Relaxed structures: In4Al2N3As3

Hydrostatic pressure was applied to In4Al2N3As3. The atoms and the lattice relaxed at each pressure.

In4Al2N3As3 (P3m1), unstable to distortion according to a learned potential, relaxed in r2SCAN (VASP):
{"group": "P3m1", "cell": {"a": 3.791, "c": 18.956}, "sites": [["Al", "1b", "1/3", "2/3", 0.3405], ["Al", "1b", "1/3", "2/3", 0.655], ["As", "1b", "1/3", "2/3", 0.1362], ["As", "1b", "1/3", "2/3", 0.784], ["As", "1c", "2/3", "1/3", 0.6069], ["In", "1b", "1/3", "2/3", 0.9961], ["In", "1c", "2/3", "1/3", 0.2029], ["In", "1c", "2/3", "1/3", 0.4668], ["In", "1c", "2/3", "1/3", 0.8507], ["N", "1b", "1/3", "2/3", 0.4376], ["N", "1c", "2/3", "1/3", 0.3183], ["N", "1c", "2/3", "1/3", 0.9649]]}

In4Al2N3As3 (P3m1), unstable to distortion according to a learned potential, relaxed in PBEsol (VASP):
{"group": "P3m1", "cell": {"a": 3.766, "c": 19.033}, "sites": [["Al", "1b", "1/3", "2/3", 0.3398], ["Al", "1b", "1/3", "2/3", 0.655], ["As", "1b", "1/3", "2/3", 0.1359], ["As", "1b", "1/3", "2/3", 0.784], ["As", "1c", "2/3", "1/3", 0.6056], ["In", "1b", "1/3", "2/3", 0.9959], ["In", "1c", "2/3", "1/3", 0.2042], ["In", "1c", "2/3", "1/3", 0.4661], ["In", "1c", "2/3", "1/3", 0.8522], ["N", "1b", "1/3", "2/3", 0.4373], ["N", "1c", "2/3", "1/3", 0.3186], ["N", "1c", "2/3", "1/3", 0.9654]]}

In4Al2N3As3 (P3m1), at 1.5 GPa, relaxed in r2SCAN (VASP):
{"group": "P3m1", "cell": {"a": 3.765, "c": 18.89}, "sites": [["Al", "1b", "1/3", "2/3", 0.3404], ["Al", "1b", "1/3", "2/3", 0.655], ["As", "1b", "1/3", "2/3", 0.1359], ["As", "1b", "1/3", "2/3", 0.7837], ["As", "1c", "2/3", "1/3", 0.6067], ["In", "1b", "1/3", "2/3", 0.9962], ["In", "1c", "2/3", "1/3", 0.2031], ["In", "1c", "2/3", "1/3", 0.467], ["In", "1c", "2/3", "1/3", 0.851], ["N", "1b", "1/3", "2/3", 0.4377], ["N", "1c", "2/3", "1/3", 0.3184], ["N", "1c", "2/3", "1/3", 0.9651]]}

In4Al2N3As3 (P3m1), at 1.5 GPa, relaxed in PBEsol (VASP):
{"group": "P3m1", "cell": {"a": 3.741, "c": 18.963}, "sites": [["Al", "1b", "1/3", "2/3", 0.3397], ["Al", "1b", "1/3", "2/3", 0.6552], ["As", "1b", "1/3", "2/3", 0.1355], ["As", "1b", "1/3", "2/3", 0.7836], ["As", "1c", "2/3", "1/3", 0.6053], ["In", "1b", "1/3", "2/3", 0.996], ["In", "1c", "2/3", "1/3", 0.2043], ["In", "1c", "2/3", "1/3", 0.4664], ["In", "1c", "2/3", "1/3", 0.8524], ["N", "1b", "1/3", "2/3", 0.4373], ["N", "1c", "2/3", "1/3", 0.3187], ["N", "1c", "2/3", "1/3", 0.9655]]}

In4Al2N3As3 (P3m1), at 3 GPa, relaxed in r2SCAN (VASP):
{"group": "P3m1", "cell": {"a": 3.743, "c": 18.828}, "sites": [["Al", "1b", "1/3", "2/3", 0.3402], ["Al", "1b", "1/3", "2/3", 0.6551], ["As", "1b", "1/3", "2/3", 0.1355], ["As", "1b", "1/3", "2/3", 0.7834], ["As", "1c", "2/3", "1/3", 0.6064], ["In", "1b", "1/3", "2/3", 0.9963], ["In", "1c", "2/3", "1/3", 0.2032], ["In", "1c", "2/3", "1/3", 0.4672], ["In", "1c", "2/3", "1/3", 0.8512], ["N", "1b", "1/3", "2/3", 0.4377], ["N", "1c", "2/3", "1/3", 0.3185], ["N", "1c", "2/3", "1/3", 0.9652]]}

In4Al2N3As3 (P3m1), at 3 GPa, relaxed in PBEsol (VASP):
{"group": "P3m1", "cell": {"a": 3.717, "c": 18.9}, "sites": [["Al", "1b", "1/3", "2/3", 0.3396], ["Al", "1b", "1/3", "2/3", 0.6553], ["As", "1b", "1/3", "2/3", 0.1351], ["As", "1b", "1/3", "2/3", 0.7833], ["As", "1c", "2/3", "1/3", 0.6051], ["In", "1b", "1/3", "2/3", 0.9962], ["In", "1c", "2/3", "1/3", 0.2045], ["In", "1c", "2/3", "1/3", 0.4666], ["In", "1c", "2/3", "1/3", 0.8526], ["N", "1b", "1/3", "2/3", 0.4374], ["N", "1c", "2/3", "1/3", 0.3188], ["N", "1c", "2/3", "1/3", 0.9657]]}

In4Al2N3As3 (P3m1), at 6 GPa, relaxed in r2SCAN (VASP):
{"group": "P3m1", "cell": {"a": 3.7, "c": 18.723}, "sites": [["Al", "1b", "1/3", "2/3", 0.34], ["Al", "1b", "1/3", "2/3", 0.6553], ["As", "1b", "1/3", "2/3", 0.1349], ["As", "1b", "1/3", "2/3", 0.7828], ["As", "1c", "2/3", "1/3", 0.606], ["In", "1b", "1/3", "2/3", 0.9965], ["In", "1c", "2/3", "1/3", 0.2035], ["In", "1c", "2/3", "1/3", 0.4675], ["In", "1c", "2/3", "1/3", 0.8516], ["N", "1b", "1/3", "2/3", 0.4377], ["N", "1c", "2/3", "1/3", 0.3187], ["N", "1c", "2/3", "1/3", 0.9654]]}

In4Al2N3As3 (P3m1), at 6 GPa, relaxed in PBEsol (VASP):
{"group": "P3m1", "cell": {"a": 3.673, "c": 18.79}, "sites": [["Al", "1b", "1/3", "2/3", 0.3393], ["Al", "1b", "1/3", "2/3", 0.6555], ["As", "1b", "1/3", "2/3", 0.1345], ["As", "1b", "1/3", "2/3", 0.7828], ["As", "1c", "2/3", "1/3", 0.6046], ["In", "1b", "1/3", "2/3", 0.9965], ["In", "1c", "2/3", "1/3", 0.2047], ["In", "1c", "2/3", "1/3", 0.467], ["In", "1c", "2/3", "1/3", 0.8529], ["N", "1b", "1/3", "2/3", 0.4374], ["N", "1c", "2/3", "1/3", 0.319], ["N", "1c", "2/3", "1/3", 0.9659]]}
